Relaxed structures: InGa2As3

In InGa2As3, every As atom was replaced by N, P or Sb. Each began in the structure of InGa2As3, and the atoms and the lattice relaxed within its symmetry.

InGa2As3 (C2221), relaxed in PBEsol (VASP):
{"group": "C222_1", "cell": {"a": 5.815, "b": 17.373, "c": 5.801}, "sites": [["As", "4a", 0.2286, 0, 0], ["As", "8c", 0.2397, 0.1708, 0.4836], ["Ga", "4b", 0, 0.0844, 0.25], ["Ga", "4b", 0, 0.2481, 0.75], ["In", "4b", 0, 0.4139, 0.25]]}

InGa2N3 (C2221), relaxed in PBEsol (VASP):
{"group": "C222_1", "cell": {"a": 4.678, "b": 13.891, "c": 4.66}, "sites": [["Ga", "4b", 0, 0.0857, 0.25], ["Ga", "4b", 0, 0.2489, 0.75], ["In", "4b", 0, 0.4128, 0.25], ["N", "4a", 0.2177, 0, 0], ["N", "8c", 0.2341, 0.1731, 0.4788]]}

InGa2P3 (C2221), relaxed in PBEsol (VASP):
{"group": "C222_1", "cell": {"a": 5.595, "b": 16.707, "c": 5.58}, "sites": [["Ga", "4b", 0, 0.0845, 0.25], ["Ga", "4b", 0, 0.2483, 0.75], ["In", "4b", 0, 0.4137, 0.25], ["P", "4a", 0.2271, 0, 0], ["P", "8c", 0.2387, 0.1711, 0.483]]}

InGa2P3 (C2221), held on the lattice of InGa2As3, relaxed in PBEsol (VASP):
{"group": "C222_1", "cell": {"a": 5.816, "b": 17.373, "c": 5.801}, "sites": [["Ga", "4b", 0, 0.0847, 0.25], ["Ga", "4b", 0, 0.249, 0.75], ["In", "4b", 0, 0.4143, 0.25], ["P", "4a", 0.2278, 0, 0], ["P", "8c", 0.2393, 0.1707, 0.485]]}
